Computed properties of NaSbO2 (I41/amd)

This crystal was built from NaBiO2 (I41/amd; itself made from NaBiS2 by substitution) by replacing Bi by Sb.

Method
PBEsol: plane-wave DFT (VASP), gave the structure
MACE-MPA-0: machine-learned potential, relaxed for itself
r2SCAN: meta-GGA DFT (VASP), at the PBEsol geometry

Computing times, on virtual CPUs of a shared server
Method | k-points | One run
PBEsol (VASP) | 8×8×8 | 2.5 min on 1 CPU
r2SCAN (VASP) | 8×8×8 | 8.3 min on 1 CPU
MACE-MPA-0 | n/a | under 1 s on 1 CPU
One run is the wall time to compute the 8-atom cell from scratch, at fixed geometry with those k-points, plus any analysis of its bands, orbitals and charges, which differs between methods.

A machine-learned potential finds that this structure, once disturbed, distorts and gains at least 194 meV per atom.

Structure
The crystal is tetragonal, I41/amd (No. 141, origin choice 1), with a = 4.692 Å, c = 9.915 Å. Its sites are O 8e (0, 0, 0.266); Na 4a (0, 0, 0); Sb 4b (0, 0, 1/2). Na has 6 O at 2.35 to 2.64 Å; Sb has 6 O at 2.32 to 2.35 Å.

Stability
At 0 K, MACE-MPA-0 finds it unstable, with imaginary vibration at the zone centre (down to 369i cm⁻¹).

Properties
Method | Band gap (eV) | Formation energy (eV/atom) | Volume per atom (Å³)
PBEsol | 0.00 | −1.345 | 13.64
MACE-MPA-0 | n/a | −1.412 | 14.42
r2SCAN | 0.16 | n/a | n/a

It has no band gap in PBEsol.